Computed properties of GeBi2Se4 (R3m)

The starting structure is that of GeSb2Te4 (R3m), with Te replaced by Se and Sb replaced by Bi.

Method
Structure relaxed by rev-vdW-DF2 in the program VASP. Also run on that structure: the hybrid HSE06 (VASP) and LAK (VASP).

Computing times, on virtual CPUs of a shared AMD EPYC server
Method | k-points | One run
rev-vdW-DF2 (VASP) | 7×7×7 | 2 min on 4 CPUs
LAK (VASP) | 7×7×7 | 12 min on 2 CPUs
HSE06 (VASP) | 4×4×4 | 8.7 min on 16 CPUs
One run is the wall time to compute the 7-atom cell from scratch, at fixed geometry with those k-points, plus any analysis of its bands, orbitals and charges, which differs between methods.

Spin-orbit coupling is left out of the properties listed below, though the crystal holds Bi.

Structure
data_GeBi2Se4
_symmetry_space_group_name_H-M 'R3m'
_symmetry_Int_Tables_number 160
_cell_length_a 4.103
_cell_length_b 4.103
_cell_length_c 39.274
_cell_angle_alpha 90
_cell_angle_beta 90
_cell_angle_gamma 120
loop_
_atom_site_label
_atom_site_fract_x
_atom_site_fract_y
_atom_site_fract_z
Ge1 0 0 0.4328
Se1 0 0 0.1315
Se2 0 0 0.8625
Se3 0 0 0.288
Se4 0 0 0.712
Bi1 0 0 0.5699
Bi2 0 0 0.0033

Ge has 6 Se at 2.68 to 3.18 Å; Bi has 6 Se at 2.86 to 3.12 Å.

Properties
Property | Method and value
Band gap (eV) | rev-vdW-DF2 gives 0.30, HSE06 gives 0.46, LAK gives 0.45
Formation energy (eV/atom) | rev-vdW-DF2 gives −0.323
Volume per atom (Å³) | rev-vdW-DF2 gives 27.27
Harmonic-mean electron mass (m_e) | rev-vdW-DF2 gives 0.273
Harmonic-mean hole mass (m_e) | rev-vdW-DF2 gives 0.38

In rev-vdW-DF2 the gap is nearly direct; the valence edge is mainly Se p; the conduction edge is mainly Se p and Bi p.